MoVSi (P4/nmm)

MoVSi was derived from NbVSi (P4/nmm) by replacing Nb by Mo.

r2SCAN: meta-GGA DFT (our DFT code), gave the structure
PBEsol: plane-wave DFT (our DFT code), relaxed for itself

Computing times, on virtual CPUs of a shared AMD EPYC server
Method | k-points | One run
r2SCAN (our DFT code) | 11×11×5 | 41 s on 1 CPU
PBEsol (our DFT code) | 11×11×5 | 25 s on 1 CPU
OFR2 (VASP) | 11×11×5 | not given
SCAN (VASP) | 11×11×5 | not given
HSE06 (our DFT code) | 9×9×4 | 95 s on 2 CPUs
HSE12 (our DFT code) | 9×9×4 | 1.8 min on 2 CPUs
One run is the wall time to compute the 6-atom cell from scratch, at fixed geometry with those k-points, plus any analysis of its bands, orbitals and charges, which differs between methods.

A machine-learned potential finds that this structure, once disturbed, distorts and gains at least 44 meV per atom. The plasma energy is the unscreened one, from the bands' slopes on the Fermi surface, which was sampled on a fine grid of its own, and not on the k-mesh. It is not the plasmon's energy, which is shifted by transitions between bands. Among metals that have been measured, Drude fits to optical data mostly come within 10% of such values for simple and noble metals. They are up to about 40% lower for transition metals and their compounds, and lower still for strongly correlated ones. The mean over directions is a root mean square, and can be far from the value in any one direction: here the values in the basal plane and along c differ by a factor of up to 1.9. The product ρλ of resistivity and mean free path follows from the Fermi surface alone, which was sampled on a fine grid of its own, and not on the k-mesh. It assumes one mean free path λ for all electrons, and gives neither ρ nor λ by itself. The smaller it is, the less resistivity a thin film's or wire's surfaces add. As a guide to real films it is rough: among metals that have been measured, fits to resistivity against thickness match it for some, and are larger for most, at times tenfold. The mean over directions is a harmonic one, and can be far from the value in any one direction: here the values in the basal plane and along c differ by a factor of up to 3.1.

Property | Method and value
Formation energy (eV/atom) | r2SCAN gives −0.413, PBEsol gives −0.427
Volume per atom (Å³) | r2SCAN gives 13.79, PBEsol gives 13.59
Drude plasma energy (mean over directions), in eV | r2SCAN gives 3.66, PBEsol gives 3.71
Resistivity times mean free path, ρλ (mean over directions), in 10⁻¹⁶ Ω m² | r2SCAN gives 13.9, PBEsol gives 13.3

It has no band gap in r2SCAN, and the states at the Fermi level are mainly Mo d and V d. It has none in HSE06 or HSE12 either.

At 0 K, PBEsol finds it unstable against strain.

The crystal is tetragonal, P4/nmm (No. 129, origin choice 1), with a = 3.475 Å, c = 6.851 Å. Its sites are Si 2c (0, 1/2, 0.267); V 2a (0, 0, 0); Mo 2c (1/2, 0, 0.350).